Relaxed structures: HfNbCoSi2

In HfNbCoSi2, one Si atom in 12 (next to 3 Co, 4 Hf, 1 Nb and 1 Si) was replaced by Zn, Ga or Ge. All runs used one cell of 30 atoms, in which the atoms and the lattice relaxed.

HfNbCoSi2 (C2/m), relaxed in HSE12s:
{"group": "C2/m", "cell": {"a": 9.61, "b": 3.794, "c": 9.16, "beta": 119.51}, "sites": [["Co", "4i", 0.2231, 0.5, 0.8808], ["Hf", "4i", 0.0077, 0, 0.1805], ["Nb", "4i", 0.1889, 0, 0.5997], ["Si", "4i", 0.0152, 0.5, 0.3813], ["Si", "4i", 0.1465, 0.5, 0.0773]]}

Zn substituting for Si (next to 3 Co, 4 Hf, 1 Nb and 1 Si) in HfNbCoSi2 (C2/m), 1 in 12, relaxed in r2SCAN:
30
Lattice="4.793 -5.7673 0.0089 -4.793 -5.7673 -0.0089 4.4807 0 -8.0191" pbc="T T T"
Si 5.558 -9.61 -7.402
Si 5.541 -5.767 -7.386
Si 5.558 -1.925 -7.402
Co 6.591 -7.681 -7.017
Co 6.591 -3.854 -7.017
Co 1.736 -5.767 -6.93
Hf 3.717 -7.695 -6.601
Hf -1.06 -5.767 -6.601
Hf 3.717 -3.839 -6.601
Si 2.924 -9.607 -4.977
Si 2.937 -5.767 -4.957
Si 2.924 -1.928 -4.977
Nb 0.869 -7.689 -4.789
Nb 5.666 -5.767 -4.771
Nb 0.869 -3.846 -4.789
Nb -1.194 -5.767 -3.278
Nb 3.61 -7.704 -3.235
Nb 3.61 -3.831 -3.235
Si 1.56 -9.619 -3.059
Si 1.56 -1.915 -3.059
Si 1.536 -5.767 -3.041
Hf 0.755 -7.714 -1.431
Hf 5.577 -5.767 -1.406
Hf 0.755 -3.821 -1.431
Co -2.123 -7.756 -1.027
Co 2.674 -5.767 -0.995
Co -2.123 -3.779 -1.027
Si -1.05 -9.631 -0.619
Zn -1.025 -5.767 -0.607
Si -1.05 -1.904 -0.619

Zn substituting for Si (next to 3 Co, 4 Hf, 1 Nb and 1 Si) in HfNbCoSi2 (C2/m), 1 in 12, relaxed in PBEsol:
30
Lattice="4.7637 -5.7486 0.0122 -4.7637 -5.7486 -0.0122 4.4478 0 -7.9887" pbc="T T T"
Si 5.525 -9.578 -7.376
Si 5.501 -5.749 -7.361
Si 5.525 -1.92 -7.376
Co 6.545 -7.654 -6.974
Co 6.545 -3.843 -6.974
Co 1.718 -5.749 -6.877
Hf 3.691 -7.67 -6.575
Hf -1.054 -5.749 -6.578
Hf 3.691 -3.827 -6.575
Si 2.918 -9.576 -4.954
Si 2.918 -1.921 -4.954
Si 2.936 -5.749 -4.932
Nb 0.868 -7.663 -4.776
Nb 5.64 -5.749 -4.757
Nb 0.868 -3.835 -4.776
Nb -1.2 -5.749 -3.256
Nb 3.576 -7.677 -3.216
Nb 3.576 -3.82 -3.216
Si 1.528 -9.587 -3.054
Si 1.528 -1.911 -3.054
Si 1.511 -5.749 -3.035
Hf 0.744 -7.686 -1.428
Hf 5.546 -5.749 -1.397
Hf 0.744 -3.811 -1.428
Co -2.107 -7.733 -1.049
Co 2.657 -5.749 -1.006
Co -2.107 -3.765 -1.049
Si -1.043 -9.602 -0.615
Zn -1.028 -5.749 -0.595
Si -1.043 -1.896 -0.615

Zn substituting for Si (next to 3 Co, 4 Hf, 1 Nb and 1 Si) in HfNbCoSi2 (C2/m), 1 in 12, relaxed in HSE06:
30
Lattice="4.7913 -5.7615 0.0058 -4.7913 -5.7615 -0.0058 4.4843 0 -7.9878" pbc="T T T"
Si 5.557 -9.599 -7.356
Si 5.557 -1.924 -7.356
Si 5.553 -5.761 -7.344
Co 6.595 -7.674 -7.015
Co 6.595 -3.849 -7.015
Co 1.744 -5.761 -6.946
Hf 3.726 -7.683 -6.569
Hf -1.058 -5.761 -6.565
Hf 3.726 -3.84 -6.569
Si 2.922 -9.593 -4.962
Si 2.922 -1.93 -4.962
Si 2.926 -5.761 -4.943
Nb 0.866 -7.691 -4.765
Nb 5.653 -5.761 -4.75
Nb 0.866 -3.832 -4.765
Nb -1.18 -5.761 -3.286
Nb 3.618 -7.694 -3.225
Nb 3.618 -3.829 -3.225
Si 1.574 -9.615 -3.041
Si 1.534 -5.761 -3.026
Si 1.574 -1.908 -3.041
Hf 0.758 -7.711 -1.432
Hf 5.573 -5.761 -1.411
Hf 0.758 -3.812 -1.432
Co -2.132 -7.752 -0.981
Co 2.674 -5.761 -0.965
Co -2.132 -3.771 -0.981
Si -1.053 -9.62 -0.628
Zn -1.019 -5.761 -0.634
Si -1.053 -1.902 -0.628

Zn substituting for Si (next to 3 Co, 4 Hf, 1 Nb and 1 Si) in HfNbCoSi2 (C2/m), 1 in 12, relaxed in HSE12s:
30
Lattice="4.7891 -5.7381 0.0038 -4.7891 -5.7381 -0.0038 4.4855 0 -7.9962" pbc="T T T"
Si 5.556 -9.56 -7.36
Si 5.549 -5.738 -7.352
Si 5.556 -1.917 -7.36
Co 6.605 -7.642 -7.042
Co 1.759 -5.738 -6.971
Co 6.605 -3.834 -7.042
Hf 3.728 -7.65 -6.565
Hf -1.06 -5.738 -6.562
Hf 3.728 -3.826 -6.565
Si 2.923 -9.552 -4.956
Si 2.923 -1.925 -4.956
Si 2.934 -5.738 -4.937
Nb 0.874 -7.658 -4.79
Nb 5.67 -5.738 -4.782
Nb 0.874 -3.818 -4.79
Nb -1.171 -5.738 -3.279
Nb 3.603 -7.652 -3.203
Nb 3.603 -3.825 -3.203
Si 1.572 -9.577 -3.052
Si 1.572 -1.899 -3.052
Si 1.539 -5.738 -3.04
Hf 0.754 -7.675 -1.446
Hf 5.574 -5.738 -1.418
Hf 0.754 -3.802 -1.446
Co -2.144 -7.724 -0.963
Co -2.144 -3.752 -0.963
Co 2.665 -5.738 -0.944
Si -1.05 -9.581 -0.63
Zn -1.019 -5.738 -0.645
Si -1.05 -1.895 -0.63

Ga substituting for Si (next to 3 Co, 4 Hf, 1 Nb and 1 Si) in HfNbCoSi2 (C2/m), 1 in 12, relaxed in r2SCAN:
30
Lattice="4.8035 -5.7636 0.0067 -4.8035 -5.7636 -0.0067 4.4943 0 -8.0186" pbc="T T T"
Si 5.565 -9.605 -7.4
Si 5.572 -5.764 -7.387
Si 5.565 -1.922 -7.4
Co 6.61 -7.684 -7.018
Co 6.61 -3.844 -7.018
Co 1.752 -5.764 -6.947
Hf 3.739 -7.689 -6.589
Hf -1.06 -5.764 -6.593
Hf 3.739 -3.838 -6.589
Si 2.931 -9.599 -4.975
Si 2.94 -5.764 -4.959
Si 2.931 -1.928 -4.975
Nb 0.872 -7.685 -4.786
Nb 5.678 -5.764 -4.777
Nb 0.872 -3.843 -4.786
Nb -1.182 -5.764 -3.283
Nb 3.618 -7.685 -3.231
Nb 3.618 -3.842 -3.231
Si 1.563 -9.614 -3.059
Si 1.563 -1.914 -3.059
Si 1.552 -5.764 -3.042
Hf 0.762 -7.707 -1.434
Hf 5.57 -5.764 -1.414
Hf 0.762 -3.821 -1.434
Co -2.132 -7.748 -1.02
Co 2.69 -5.764 -0.996
Co -2.132 -3.779 -1.02
Si -1.051 -9.62 -0.615
Ga -1.05 -5.764 -0.625
Si -1.051 -1.908 -0.615

Ga substituting for Si (next to 3 Co, 4 Hf, 1 Nb and 1 Si) in HfNbCoSi2 (C2/m), 1 in 12, relaxed in PBEsol:
30
Lattice="4.7744 -5.7448 0.0103 -4.7744 -5.7448 -0.0103 4.461 0 -7.9878" pbc="T T T"
Si 5.532 -9.573 -7.375
Si 5.532 -5.745 -7.361
Si 5.532 -1.916 -7.375
Co 6.564 -7.657 -6.975
Co 6.564 -3.832 -6.975
Co 1.733 -5.745 -6.893
Hf 3.714 -7.664 -6.563
Hf -1.054 -5.745 -6.57
Hf 3.714 -3.826 -6.563
Si 2.926 -9.568 -4.952
Si 2.926 -1.922 -4.952
Si 2.938 -5.745 -4.933
Nb 0.871 -7.66 -4.774
Nb 5.65 -5.745 -4.762
Nb 0.871 -3.83 -4.774
Nb -1.189 -5.745 -3.263
Nb 3.584 -7.66 -3.213
Nb 3.584 -3.83 -3.213
Si 1.532 -9.581 -3.053
Si 1.532 -1.909 -3.053
Si 1.524 -5.745 -3.035
Hf 0.75 -7.679 -1.43
Hf 5.538 -5.745 -1.406
Hf 0.75 -3.81 -1.43
Co -2.116 -7.726 -1.042
Co 2.672 -5.745 -1.007
Co -2.116 -3.764 -1.042
Si -1.045 -9.591 -0.611
Ga -1.055 -5.745 -0.615
Si -1.045 -1.899 -0.611

Ga substituting for Si (next to 3 Co, 4 Hf, 1 Nb and 1 Si) in HfNbCoSi2 (C2/m), 1 in 12, relaxed in HSE06:
30
Lattice="4.802 -5.7536 0.0043 -4.802 -5.7536 -0.0043 4.4968 0 -7.9848" pbc="T T T"
Si 5.563 -9.588 -7.356
Si 5.563 -1.919 -7.356
Si 5.575 -5.754 -7.345
Co 6.613 -7.671 -7.013
Co 1.76 -5.754 -6.954
Co 6.613 -3.837 -7.013
Hf 3.744 -7.674 -6.557
Hf -1.058 -5.754 -6.558
Hf 3.744 -3.833 -6.557
Si 2.928 -9.58 -4.957
Si 2.928 -1.927 -4.957
Si 2.934 -5.754 -4.943
Nb 0.868 -7.675 -4.76
Nb 5.67 -5.754 -4.755
Nb 0.868 -3.832 -4.76
Nb -1.169 -5.754 -3.28
Nb 3.625 -7.671 -3.221
Nb 3.625 -3.836 -3.221
Si 1.572 -9.6 -3.041
Si 1.557 -5.754 -3.026
Si 1.572 -1.907 -3.041
Hf 0.764 -7.696 -1.434
Hf 5.565 -5.754 -1.415
Hf 0.764 -3.811 -1.434
Co -2.138 -7.735 -0.982
Co 2.689 -5.754 -0.966
Co -2.138 -3.773 -0.982
Si -1.053 -9.601 -0.623
Ga -1.043 -5.754 -0.643
Si -1.053 -1.907 -0.623

Ga substituting for Si (next to 3 Co, 4 Hf, 1 Nb and 1 Si) in HfNbCoSi2 (C2/m), 1 in 12, relaxed in HSE12s:
30
Lattice="4.8026 -5.7252 0.0005 -4.8026 -5.7252 -0.0005 4.5038 0 -7.9934" pbc="T T T"
Si 5.568 -9.539 -7.361
Si 5.583 -5.725 -7.352
Si 5.568 -1.911 -7.361
Co 6.631 -7.632 -7.044
Co 1.782 -5.725 -6.991
Co 6.631 -3.818 -7.044
Hf -1.052 -5.725 -6.551
Hf 3.755 -7.635 -6.549
Hf 3.755 -3.815 -6.549
Si 2.935 -9.533 -4.95
Si 2.935 -1.917 -4.95
Si 2.938 -5.725 -4.938
Nb 0.882 -7.637 -4.788
Nb 5.686 -5.725 -4.787
Nb 0.882 -3.813 -4.788
Nb -1.173 -5.725 -3.261
Nb 3.616 -7.629 -3.201
Nb 3.616 -3.822 -3.201
Si 1.575 -9.554 -3.054
Si 1.575 -1.896 -3.054
Si 1.558 -5.725 -3.041
Hf 0.761 -7.658 -1.45
Hf 0.761 -3.793 -1.45
Hf 5.562 -5.725 -1.433
Co -2.152 -7.692 -0.954
Co -2.152 -3.758 -0.954
Co 2.678 -5.725 -0.946
Si -1.054 -9.552 -0.624
Ga -1.038 -5.725 -0.649
Si -1.054 -1.899 -0.624

Ge substituting for Si (next to 3 Co, 4 Hf, 1 Nb and 1 Si) in HfNbCoSi2 (C2/m), 1 in 12, relaxed in r2SCAN:
30
Lattice="4.812 -5.7509 0.0021 -4.812 -5.7509 -0.0021 4.5098 0 -8.0178" pbc="T T T"
Si 5.573 -9.586 -7.405
Si 5.606 -5.751 -7.388
Si 5.573 -1.916 -7.405
Co 6.626 -7.673 -7.02
Co 1.779 -5.751 -6.97
Co 6.626 -3.829 -7.02
Hf 3.762 -7.673 -6.579
Hf -1.048 -5.751 -6.584
Hf 3.762 -3.829 -6.579
Si 2.94 -9.582 -4.97
Si 2.945 -5.751 -4.96
Si 2.94 -1.92 -4.97
Nb 0.879 -7.671 -4.787
Nb 5.691 -5.751 -4.784
Nb 0.879 -3.831 -4.787
Nb -1.179 -5.751 -3.263
Nb 3.625 -7.668 -3.229
Nb 3.625 -3.833 -3.229
Si 1.566 -9.591 -3.059
Si 1.566 -1.91 -3.059
Si 1.567 -5.751 -3.048
Hf 0.762 -7.687 -1.438
Hf 5.559 -5.751 -1.429
Hf 0.762 -3.815 -1.438
Co -2.133 -7.713 -1.012
Co 2.696 -5.751 -1
Co -2.133 -3.788 -1.012
Si -1.058 -9.593 -0.61
Ge -1.048 -5.751 -0.619
Si -1.058 -1.909 -0.61

Ge substituting for Si (next to 3 Co, 4 Hf, 1 Nb and 1 Si) in HfNbCoSi2 (C2/m), 1 in 12, relaxed in PBEsol:
30
Lattice="4.7838 -5.7317 0.0058 -4.7838 -5.7317 -0.0058 4.4772 0 -7.9847" pbc="T T T"
Si 5.538 -9.554 -7.377
Si 5.57 -5.732 -7.359
Si 5.538 -1.909 -7.377
Co 6.582 -7.648 -6.974
Co 6.582 -3.816 -6.974
Co 1.762 -5.732 -6.92
Hf 3.738 -7.646 -6.551
Hf -1.043 -5.732 -6.559
Hf 3.738 -3.818 -6.551
Si 2.935 -9.55 -4.946
Si 2.941 -5.732 -4.934
Si 2.935 -1.914 -4.946
Nb 0.878 -7.645 -4.774
Nb 5.662 -5.732 -4.767
Nb 0.878 -3.818 -4.774
Nb 3.593 -7.641 -3.21
Nb -1.186 -5.732 -3.243
Nb 3.593 -3.822 -3.21
Si 1.536 -9.558 -3.051
Si 1.536 -1.905 -3.051
Si 1.537 -5.732 -3.04
Hf 0.75 -7.659 -1.433
Hf 5.526 -5.732 -1.421
Hf 0.75 -3.805 -1.433
Co -2.118 -7.69 -1.031
Co 2.68 -5.732 -1.011
Co -2.118 -3.774 -1.031
Si -1.052 -9.563 -0.606
Ge -1.05 -5.732 -0.611
Si -1.052 -1.9 -0.606

Ge substituting for Si (next to 3 Co, 4 Hf, 1 Nb and 1 Si) in HfNbCoSi2 (C2/m), 1 in 12, relaxed in HSE06:
30
Lattice="4.8097 -5.7362 -0.0007 -4.8097 -5.7362 0.0007 4.5123 0 -7.9848" pbc="T T T"
Si 5.572 -9.56 -7.364
Si 5.572 -1.912 -7.364
Si 5.605 -5.736 -7.349
Co 6.629 -7.653 -7.016
Co 1.785 -5.736 -6.97
Co 6.629 -3.82 -7.016
Hf 3.765 -7.653 -6.548
Hf -1.041 -5.736 -6.548
Hf 3.765 -3.82 -6.548
Si 2.936 -9.557 -4.952
Si 2.936 -1.916 -4.952
Si 2.94 -5.736 -4.944
Nb 0.877 -7.653 -4.764
Nb 5.688 -5.736 -4.765
Nb 0.877 -3.819 -4.764
Nb -1.171 -5.736 -3.251
Nb 3.629 -7.646 -3.219
Nb 3.629 -3.827 -3.219
Si 1.573 -9.568 -3.043
Si 1.573 -5.736 -3.033
Si 1.573 -1.904 -3.043
Hf 0.759 -7.668 -1.439
Hf 5.557 -5.736 -1.429
Hf 0.759 -3.804 -1.439
Co -2.136 -7.694 -0.979
Co 2.694 -5.736 -0.97
Co -2.136 -3.778 -0.979
Si -1.057 -9.568 -0.618
Ge -1.041 -5.736 -0.629
Si -1.057 -1.904 -0.618

Ge substituting for Si (next to 3 Co, 4 Hf, 1 Nb and 1 Si) in HfNbCoSi2 (C2/m), 1 in 12, relaxed in HSE12s:
30
Lattice="4.8104 -5.7108 -0.0009 -4.8104 -5.7108 0.0009 4.5134 0 -7.9807" pbc="T T T"
Si 5.57 -9.518 -7.358
Si 5.57 -1.904 -7.358
Si 5.608 -5.711 -7.345
Co 6.641 -7.62 -7.026
Co 1.799 -5.711 -6.994
Co 6.641 -3.802 -7.026
Hf 3.772 -7.619 -6.537
Hf -1.039 -5.711 -6.539
Hf 3.772 -3.803 -6.537
Si 2.939 -9.515 -4.941
Si 2.939 -5.711 -4.938
Si 2.939 -1.907 -4.941
Nb 0.887 -7.622 -4.781
Nb 5.695 -5.711 -4.781
Nb 0.887 -3.8 -4.781
Nb 3.622 -7.612 -3.199
Nb -1.179 -5.711 -3.232
Nb 3.622 -3.81 -3.199
Si 1.574 -9.527 -3.047
Si 1.572 -5.711 -3.04
Si 1.574 -1.895 -3.047
Hf 0.756 -7.635 -1.445
Hf 5.551 -5.711 -1.435
Hf 0.756 -3.787 -1.445
Co -2.15 -7.655 -0.957
Co 2.685 -5.711 -0.955
Co -2.15 -3.766 -0.957
Si -1.059 -9.523 -0.618
Ge -1.032 -5.711 -0.631
Si -1.059 -1.899 -0.618
